Relaxed structures: SiC

A uniaxial stress strained SiC along [111]. Positive strain is tensile. The atoms and the rest of the lattice relaxed, so that the only stress is the imposed one.

SiC (Fm-3m), +1.2% uniaxial strain along [111], relaxed in PBE (VASP):
{"group": "R-3m", "cell": {"a": 2.868, "c": 7.111}, "sites": [["C", "3b", 0, 0, 0.5], ["Si", "3a", 0, 0, 0]]}

SiC (Fm-3m), +2.4% uniaxial strain along [111], relaxed in PBE (VASP):
{"group": "R-3m", "cell": {"a": 2.868, "c": 7.196}, "sites": [["C", "3b", 0, 0, 0.5], ["Si", "3a", 0, 0, 0]]}

SiC (Fm-3m), +3.6% uniaxial strain along [111], relaxed in PBE (VASP):
{"group": "R-3m", "cell": {"a": 2.868, "c": 7.28}, "sites": [["C", "3b", 0, 0, 0.5], ["Si", "3a", 0, 0, 0]]}

SiC (Fm-3m), +3.6% uniaxial strain along [111], other dimensions held, relaxed in PBE (VASP):
{"group": "R-3m", "cell": {"a": 2.869, "c": 7.28}, "sites": [["C", "3b", 0, 0, 0.5], ["Si", "3a", 0, 0, 0]]}
